Relaxed structures: MgScPtCu

In MgScPtCu, every Cu atom was replaced by Rh, Ag or Au. Each began in the structure of MgScPtCu, and the atoms and the lattice relaxed within its symmetry.

MgScPtCu (F-43m), relaxed in LDA (ABINIT):
{"group": "F-43m", "cell": {"a": 6.282}, "sites": [["Cu", "4d", 0.25, 0.25, 0.75], ["Mg", "4b", 0, 0, 0.5], ["Pt", "4c", 0.25, 0.25, 0.25], ["Sc", "4a", 0, 0, 0]]}

MgScPtCu (F-43m), relaxed in r2SCAN-L (VASP):
{"group": "F-43m", "cell": {"a": 6.409}, "sites": [["Cu", "4d", 0.25, 0.25, 0.75], ["Mg", "4b", 0, 0, 0.5], ["Pt", "4c", 0.25, 0.25, 0.25], ["Sc", "4a", 0, 0, 0]]}

MgScPtRh (F-43m), relaxed in LDA (ABINIT):
{"group": "F-43m", "cell": {"a": 6.252}, "sites": [["Mg", "4b", 0, 0, 0.5], ["Pt", "4c", 0.25, 0.25, 0.25], ["Rh", "4d", 0.25, 0.25, 0.75], ["Sc", "4a", 0, 0, 0]]}

MgScPtRh (F-43m), relaxed in r2SCAN-L (VASP):
{"group": "F-43m", "cell": {"a": 6.376}, "sites": [["Mg", "4b", 0, 0, 0.5], ["Pt", "4c", 0.25, 0.25, 0.25], ["Rh", "4d", 0.25, 0.25, 0.75], ["Sc", "4a", 0, 0, 0]]}

MgScPtAg (F-43m), relaxed in PBEsol (VASP):
{"group": "F-43m", "cell": {"a": 6.508}, "sites": [["Ag", "4d", 0.25, 0.25, 0.75], ["Mg", "4b", 0, 0, 0.5], ["Pt", "4c", 0.25, 0.25, 0.25], ["Sc", "4a", 0, 0, 0]]}

MgScPtAg (F-43m), relaxed in LDA (ABINIT):
{"group": "F-43m", "cell": {"a": 6.435}, "sites": [["Ag", "4d", 0.25, 0.25, 0.75], ["Mg", "4b", 0, 0, 0.5], ["Pt", "4c", 0.25, 0.25, 0.25], ["Sc", "4a", 0, 0, 0]]}

MgScPtAg (F-43m), relaxed in r2SCAN-L (VASP):
{"group": "F-43m", "cell": {"a": 6.571}, "sites": [["Ag", "4d", 0.25, 0.25, 0.75], ["Mg", "4b", 0, 0, 0.5], ["Pt", "4c", 0.25, 0.25, 0.25], ["Sc", "4a", 0, 0, 0]]}

MgScPtAu (F-43m), relaxed in LDA (ABINIT):
{"group": "F-43m", "cell": {"a": 6.434}, "sites": [["Au", "4d", 0.25, 0.25, 0.75], ["Mg", "4b", 0, 0, 0.5], ["Pt", "4c", 0.25, 0.25, 0.25], ["Sc", "4a", 0, 0, 0]]}

MgScPtAu (F-43m), relaxed in r2SCAN-L (VASP):
{"group": "F-43m", "cell": {"a": 6.565}, "sites": [["Au", "4d", 0.25, 0.25, 0.75], ["Mg", "4b", 0, 0, 0.5], ["Pt", "4c", 0.25, 0.25, 0.25], ["Sc", "4a", 0, 0, 0]]}

MgScPtAu (F-43m), held on the lattice of MgScPtCu, relaxed in r2SCAN (VASP):
{"group": "F-43m", "cell": {"a": 6.394}, "sites": [["Au", "4d", 0.25, 0.25, 0.75], ["Mg", "4b", 0, 0, 0.5], ["Pt", "4c", 0.25, 0.25, 0.25], ["Sc", "4a", 0, 0, 0]]}

MgScPtAu (F-43m), held on the lattice of MgScPtCu, relaxed in PBEsol (VASP):
{"group": "F-43m", "cell": {"a": 6.359}, "sites": [["Au", "4d", 0.25, 0.25, 0.75], ["Mg", "4b", 0, 0, 0.5], ["Pt", "4c", 0.25, 0.25, 0.25], ["Sc", "4a", 0, 0, 0]]}

MgScPtAu (F-43m), held on the lattice of MgScPtCu, relaxed in LDA (ABINIT):
{"group": "F-43m", "cell": {"a": 6.283}, "sites": [["Au", "4d", 0.25, 0.25, 0.75], ["Mg", "4b", 0, 0, 0.5], ["Pt", "4c", 0.25, 0.25, 0.25], ["Sc", "4a", 0, 0, 0]]}

MgScPtAu (F-43m), held on the lattice of MgScPtCu, relaxed in r2SCAN-L (VASP):
{"group": "F-43m", "cell": {"a": 6.409}, "sites": [["Au", "4d", 0.25, 0.25, 0.75], ["Mg", "4b", 0, 0, 0.5], ["Pt", "4c", 0.25, 0.25, 0.25], ["Sc", "4a", 0, 0, 0]]}
